Relaxed structures: Ta2C

In Ta2C, one Ta atom in 18 was replaced by La, Lu or Re. All runs used one cell of 27 atoms, in which the atoms and the lattice relaxed.

La substituting for Ta in Ta2C (P-3m1), 1 in 18, relaxed in r2SCAN:
{"group": "R3m", "cell": {"a": 9.441, "c": 14.919}, "sites": [["C", "9b", 0.2177, 0.4354, 0.7741], ["C", "9b", 0.2198, 0.1099, 0.7778], ["C", "9b", 0.2211, 0.1105, 0.4449], ["La", "3a", 0, 0, 0.2132], ["Ta", "3a", 0, 0, 0.5268], ["Ta", "3a", 0, 0, 0.8611], ["Ta", "9b", 0.0987, 0.5493, 0.0302], ["Ta", "9b", 0.1087, 0.5543, 0.6928], ["Ta", "9b", 0.1104, 0.2209, 0.6912], ["Ta", "18c", 0.004, 0.3339, 0.5277]]}

La substituting for Ta in Ta2C (P-3m1), 1 in 18, relaxed in PBEsol:
{"group": "R3m", "cell": {"a": 9.388, "c": 14.83}, "sites": [["C", "9b", 0.2182, 0.4365, 0.7748], ["C", "9b", 0.2195, 0.1098, 0.7774], ["C", "9b", 0.221, 0.1105, 0.4447], ["La", "3a", 0, 0, 0.2136], ["Ta", "3a", 0, 0, 0.5268], ["Ta", "3a", 0, 0, 0.8609], ["Ta", "9b", 0.0997, 0.5499, 0.03], ["Ta", "9b", 0.109, 0.5545, 0.6932], ["Ta", "9b", 0.1105, 0.221, 0.6913], ["Ta", "18c", 0.0043, 0.3342, 0.5273]]}

La substituting for Ta in Ta2C (P-3m1), 1 in 18, relaxed in r2SCAN+D3(BJ)-ATM:
{"group": "R3m", "cell": {"a": 9.421, "c": 14.872}, "sites": [["C", "9b", 0.2179, 0.4358, 0.7744], ["C", "9b", 0.2197, 0.1099, 0.7777], ["C", "9b", 0.221, 0.1105, 0.4447], ["La", "3a", 0, 0, 0.2139], ["Ta", "3a", 0, 0, 0.5269], ["Ta", "3a", 0, 0, 0.8611], ["Ta", "9b", 0.0984, 0.5492, 0.0299], ["Ta", "9b", 0.1088, 0.5544, 0.6927], ["Ta", "9b", 0.1105, 0.2211, 0.691], ["Ta", "18c", 0.004, 0.3339, 0.5278]]}

La substituting for Ta in Ta2C (P-3m1), 1 in 18, relaxed in HSE06:
{"group": "R3m", "cell": {"a": 9.418, "c": 14.943}, "sites": [["C", "9b", 0.2175, 0.435, 0.7737], ["C", "9b", 0.2201, 0.1101, 0.778], ["C", "9b", 0.221, 0.1105, 0.4452], ["La", "3a", 0, 0, 0.211], ["Ta", "3a", 0, 0, 0.5267], ["Ta", "3a", 0, 0, 0.8611], ["Ta", "9b", 0.0993, 0.5497, 0.0309], ["Ta", "9b", 0.1082, 0.5541, 0.6928], ["Ta", "9b", 0.1102, 0.2204, 0.6917], ["Ta", "18c", 0.0036, 0.334, 0.5274]]}

La substituting for Ta in Ta2C (P-3m1), 1 in 18, relaxed in HSE12s:
{"group": "R3m", "cell": {"a": 9.41, "c": 14.941}, "sites": [["C", "9b", 0.2173, 0.4347, 0.4402], ["C", "9b", 0.2202, 0.1101, 0.4447], ["C", "9b", 0.2212, 0.1106, 0.1119], ["La", "3a", 0, 0, 0.8773], ["Ta", "3a", 0, 0, 0.1932], ["Ta", "3a", 0, 0, 0.5276], ["Ta", "9b", 0.0995, 0.5497, 0.6979], ["Ta", "9b", 0.1083, 0.5541, 0.3596], ["Ta", "9b", 0.1101, 0.2202, 0.3585], ["Ta", "18c", 0.0035, 0.334, 0.194]]}

Lu substituting for Ta in Ta2C (P-3m1), 1 in 18, relaxed in r2SCAN:
{"group": "R3m", "cell": {"a": 9.376, "c": 14.921}, "sites": [["C", "9b", 0.219, 0.4379, 0.7748], ["C", "9b", 0.2217, 0.1109, 0.778], ["C", "9b", 0.2222, 0.4444, 0.1121], ["Lu", "3a", 0, 0, 0.2007], ["Ta", "3a", 0, 0, 0.5284], ["Ta", "3a", 0, 0, 0.862], ["Ta", "9b", 0.1077, 0.5539, 0.0293], ["Ta", "9b", 0.1102, 0.2205, 0.6923], ["Ta", "9b", 0.1106, 0.5553, 0.6929], ["Ta", "18c", 0.0002, 0.3337, 0.5284]]}

Lu substituting for Ta in Ta2C (P-3m1), 1 in 18, relaxed in PBEsol:
{"group": "R3m", "cell": {"a": 9.324, "c": 14.854}, "sites": [["C", "9b", 0.2193, 0.4385, 0.775], ["C", "9b", 0.2216, 0.1108, 0.7781], ["C", "9b", 0.2222, 0.1111, 0.4453], ["Lu", "3a", 0, 0, 0.2008], ["Ta", "3a", 0, 0, 0.5281], ["Ta", "3a", 0, 0, 0.8619], ["Ta", "9b", 0.1076, 0.5538, 0.0294], ["Ta", "9b", 0.1102, 0.2205, 0.6925], ["Ta", "9b", 0.1107, 0.5553, 0.693], ["Ta", "18c", 0.0001, 0.3331, 0.8615]]}

Lu substituting for Ta in Ta2C (P-3m1), 1 in 18, relaxed in r2SCAN+D3(BJ)-ATM:
{"group": "R3m", "cell": {"a": 9.354, "c": 14.889}, "sites": [["C", "9b", 0.2189, 0.4379, 0.4415], ["C", "9b", 0.2218, 0.1109, 0.4447], ["C", "9b", 0.2222, 0.1111, 0.1122], ["Lu", "3a", 0, 0, 0.8675], ["Ta", "3a", 0, 0, 0.1952], ["Ta", "3a", 0, 0, 0.5288], ["Ta", "9b", 0.1079, 0.5539, 0.6958], ["Ta", "9b", 0.1102, 0.2205, 0.3589], ["Ta", "9b", 0.1107, 0.5553, 0.3594], ["Ta", "18c", 0, 0.3336, 0.1953]]}

Lu substituting for Ta in Ta2C (P-3m1), 1 in 18, relaxed in HSE06:
{"group": "R3m", "cell": {"a": 9.359, "c": 14.916}, "sites": [["C", "9b", 0.2188, 0.4375, 0.7747], ["C", "9b", 0.2217, 0.1109, 0.778], ["C", "9b", 0.2222, 0.1111, 0.4455], ["Lu", "3a", 0, 0, 0.2007], ["Ta", "3a", 0, 0, 0.5279], ["Ta", "3a", 0, 0, 0.8617], ["Ta", "9b", 0.1076, 0.5538, 0.0297], ["Ta", "9b", 0.1101, 0.2202, 0.6927], ["Ta", "9b", 0.1105, 0.5552, 0.6932], ["Ta", "18c", 0.0001, 0.3337, 0.5281]]}

Lu substituting for Ta in Ta2C (P-3m1), 1 in 18, relaxed in HSE12s:
{"group": "R3m", "cell": {"a": 9.35, "c": 14.91}, "sites": [["C", "9b", 0.2187, 0.4373, 0.7746], ["C", "9b", 0.2217, 0.1108, 0.778], ["C", "9b", 0.2222, 0.4444, 0.1122], ["Lu", "3a", 0, 0, 0.2007], ["Ta", "3a", 0, 0, 0.5278], ["Ta", "3a", 0, 0, 0.8615], ["Ta", "9b", 0.1076, 0.5538, 0.0298], ["Ta", "9b", 0.1101, 0.2201, 0.6928], ["Ta", "9b", 0.1104, 0.5552, 0.6933], ["Ta", "18c", 0.0002, 0.3337, 0.528]]}

Re substituting for Ta in Ta2C (P-3m1), 1 in 18, relaxed in r2SCAN:
{"group": "R3m", "cell": {"a": 9.31, "c": 14.746}, "sites": [["C", "9b", 0.2219, 0.4438, 0.7774], ["C", "9b", 0.2219, 0.4439, 0.1111], ["C", "9b", 0.222, 0.4439, 0.4452], ["Re", "3a", 0, 0, 0.8584], ["Ta", "3a", 0, 0, 0.1947], ["Ta", "3a", 0, 0, 0.5294], ["Ta", "9b", 0.11, 0.555, 0.0265], ["Ta", "9b", 0.1102, 0.2205, 0.0255], ["Ta", "9b", 0.1105, 0.2211, 0.6948], ["Ta", "18c", 0.0014, 0.3345, 0.5293]]}

Re substituting for Ta in Ta2C (P-3m1), 1 in 18, relaxed in PBEsol:
{"group": "R3m", "cell": {"a": 9.266, "c": 14.678}, "sites": [["C", "9b", 0.2219, 0.4438, 0.4445], ["C", "9b", 0.222, 0.4439, 0.1107], ["C", "9b", 0.2222, 0.4444, 0.7787], ["Re", "3a", 0, 0, 0.1914], ["Ta", "3a", 0, 0, 0.528], ["Ta", "3a", 0, 0, 0.8624], ["Ta", "9b", 0.11, 0.555, 0.3601], ["Ta", "9b", 0.1102, 0.2204, 0.3589], ["Ta", "9b", 0.1105, 0.2211, 0.0282], ["Ta", "18c", 0.0012, 0.3345, 0.8625]]}

Re substituting for Ta in Ta2C (P-3m1), 1 in 18, relaxed in r2SCAN+D3(BJ)-ATM:
{"group": "R3m", "cell": {"a": 9.291, "c": 14.71}, "sites": [["C", "9b", 0.2219, 0.4438, 0.7774], ["C", "9b", 0.2219, 0.4439, 0.4452], ["C", "9b", 0.222, 0.4439, 0.1111], ["Re", "3a", 0, 0, 0.8586], ["Ta", "3a", 0, 0, 0.1947], ["Ta", "3a", 0, 0, 0.5295], ["Ta", "9b", 0.11, 0.555, 0.0264], ["Ta", "9b", 0.1102, 0.2205, 0.0253], ["Ta", "9b", 0.1105, 0.2211, 0.6947], ["Ta", "18c", 0.0014, 0.3345, 0.5295]]}

Re substituting for Ta in Ta2C (P-3m1), 1 in 18, relaxed in HSE06:
{"group": "R3m", "cell": {"a": 9.286, "c": 14.74}, "sites": [["C", "9b", 0.2219, 0.4438, 0.4453], ["C", "9b", 0.222, 0.4439, 0.1111], ["C", "9b", 0.222, 0.444, 0.7774], ["Re", "3a", 0, 0, 0.8574], ["Ta", "3a", 0, 0, 0.1942], ["Ta", "3a", 0, 0, 0.5291], ["Ta", "9b", 0.1097, 0.5549, 0.0269], ["Ta", "9b", 0.1103, 0.2206, 0.0258], ["Ta", "9b", 0.1106, 0.2211, 0.6953], ["Ta", "18c", 0.0014, 0.3346, 0.529]]}

Re substituting for Ta in Ta2C (P-3m1), 1 in 18, relaxed in HSE12s:
{"group": "R3m", "cell": {"a": 9.274, "c": 14.733}, "sites": [["C", "9b", 0.222, 0.4439, 0.4444], ["C", "9b", 0.222, 0.4439, 0.7786], ["C", "9b", 0.222, 0.444, 0.1108], ["Re", "3a", 0, 0, 0.1905], ["Ta", "3a", 0, 0, 0.5275], ["Ta", "3a", 0, 0, 0.8624], ["Ta", "9b", 0.1097, 0.5549, 0.3603], ["Ta", "9b", 0.1103, 0.2206, 0.3592], ["Ta", "9b", 0.1105, 0.2211, 0.0287], ["Ta", "18c", 0.0014, 0.3346, 0.8623]]}
